Relaxed structures: AlIn2GaO6

In AlIn2GaO6, one In atom in 6 was replaced by Zn, Cd or Sn. All runs used one cell of 30 atoms, in which the atoms and the lattice relaxed.

Zn substituting for In in AlIn2GaO6 (P-6m2), 1 in 6, spin-polarized, relaxed in PBE:
{"group": "P31m", "cell": {"a": 5.732, "c": 12.074}, "sites": [["Al", "3c", 0, 0.6692, 0.4977], ["Ga", "3c", 0, 0.3315, 0.0035], ["In", "1a", 0, 0, 0.7474], ["In", "2b", "1/3", "2/3", 0.2542], ["In", "2b", "1/3", "2/3", 0.7462], ["O", "1a", 0, 0, 0.502], ["O", "1a", 0, 0, 0.9947], ["O", "2b", "1/3", "2/3", 0.0014], ["O", "2b", "1/3", "2/3", 0.4981], ["O", "3c", 0, 0.3241, 0.1667], ["O", "3c", 0, 0.3352, 0.8354], ["O", "3c", 0, 0.6661, 0.6543], ["O", "3c", 0, 0.6747, 0.3433], ["Zn", "1a", 0, 0, 0.2535]]}
